Computed properties of Sc2InGaO6 (R3)

The starting structure is that of In2O3 (R-3c), with 1/2 of the In replaced by Sc and 1/4 of the In replaced by Ga in one ordered arrangement.

We optimised the atoms and lattice with plane-wave PBE in Quantum ESPRESSO, keeping the symmetry. For comparison we relaxed it with the machine-learned potential MACE-MPA-0.

Computing times, on virtual CPUs of a shared server
Method | k-points | One run
PBE (Quantum ESPRESSO) | 6×6×6 | 9.1 min on 8 CPUs
MACE-MPA-0 | n/a | 1 s on 1 CPU
One run is the wall time to compute the 10-atom cell from scratch, at fixed geometry with those k-points, plus any analysis of its bands, orbitals and charges, which differs between methods.

In PBE, the valence edge lies off the points of symmetry and was only roughly located, which at times puts the hole mass 10% or more off.

The crystal is trigonal, R3 (No. 146, hexagonal axes), with a = 5.333 Å, c = 14.322 Å. Its sites are O 9b (0.3191, 0.3061, 0.2471), 9b (0.3717, 0.0499, 0.0852); Sc 3a (0, 0, 0.1466), 3a (0, 0, 0.6428); Ga 3a (0, 0, 0.8537); In 3a (0, 0, 0.3599). Sc has 6 O at 2.06 to 2.20 Å; In has 6 O at 2.12 to 2.32 Å; Ga has 6 O at 1.98 to 2.12 Å.

Property | Method and value
Band gap (eV) | PBE gives 3.10
Formation energy (eV/atom) | PBE gives −2.539, MACE-MPA-0 gives −2.731
Volume per atom (Å³) | PBE gives 11.76, MACE-MPA-0 gives 11.81
Bulk modulus (GPa) | MACE-MPA-0 gives 166
Harmonic-mean electron mass (m_e) | PBE gives 0.430
Harmonic-mean hole mass (m_e) | PBE gives 1.81

In PBE the gap is nearly direct; the valence edge is mainly O p; the conduction edge is mainly O s, In s and Sc s. In ABINIT, PBE gives a harmonic-mean hole mass of 2.25 m_e.

At 0 K, MACE-MPA-0 finds no imaginary vibration in a supercell of 80 atoms.